Relaxed structures: CsRbAg6Se4

In CsRbAg6Se4, every Ag atom was replaced by Cu or Au. Each began in the structure of CsRbAg6Se4, and the atoms and the lattice relaxed within its symmetry.

CsRbAg6Se4 (Cm), relaxed in r2SCAN (VASP):
{"group": "Cm", "cell": {"a": 16.692, "b": 4.413, "c": 9.145, "beta": 112.81}, "sites": [["Ag", "2a", 0.0587, 0, 0.4048], ["Ag", "2a", 0.0892, 0.5, 0.6365], ["Ag", "2a", 0.19, 0.5, 0.4412], ["Ag", "2a", 0.3123, 0, 0.5625], ["Ag", "2a", 0.4107, 0, 0.3611], ["Ag", "2a", 0.442, 0.5, 0.5929], ["Cs", "2a", 0.3623, 0.5, 0.954], ["Rb", "2a", 0.1336, 0, 0.049], ["Se", "2a", 0.0231, 0.5, 0.2253], ["Se", "2a", 0.1956, 0, 0.69], ["Se", "2a", 0.3027, 0.5, 0.307], ["Se", "2a", 0.4798, 0, 0.7758]]}

CsRbCu6Se4 (Cm), relaxed in PBEsol (VASP):
{"group": "Cm", "cell": {"a": 15.105, "b": 3.982, "c": 8.704, "beta": 110.88}, "sites": [["Cs", "2a", 0.3588, 0.5, 0.9541], ["Cu", "2a", 0.0571, 0, 0.4103], ["Cu", "2a", 0.0825, 0.5, 0.6146], ["Cu", "2a", 0.1904, 0.5, 0.4532], ["Cu", "2a", 0.3125, 0, 0.5518], ["Cu", "2a", 0.4166, 0, 0.3809], ["Cu", "2a", 0.443, 0.5, 0.587], ["Rb", "2a", 0.1374, 0, 0.0505], ["Se", "2a", 0.0268, 0.5, 0.2424], ["Se", "2a", 0.1912, 0, 0.6684], ["Se", "2a", 0.3075, 0.5, 0.3287], ["Se", "2a", 0.4762, 0, 0.7582]]}

CsRbAu6Se4 (Cm), relaxed in PBEsol (VASP):
{"group": "Cm", "cell": {"a": 17.436, "b": 3.837, "c": 9.117, "beta": 104.89}, "sites": [["Au", "2a", 0.0644, 0, 0.4214], ["Au", "2a", 0.1272, 0.5, 0.623], ["Au", "2a", 0.2021, 0.5, 0.4065], ["Au", "2a", 0.2992, 0, 0.5947], ["Au", "2a", 0.3737, 0, 0.3783], ["Au", "2a", 0.4355, 0.5, 0.5798], ["Cs", "2a", 0.1183, 0, 0.0482], ["Rb", "2a", 0.3786, 0.5, 0.9459], ["Se", "2a", 0.2148, 0, 0.7702], ["Se", "2a", 0.2876, 0.5, 0.2311], ["Se", "2a", 0.499, 0, 0.7467], ["Se", "2a", 0.4994, 0, 0.254]]}
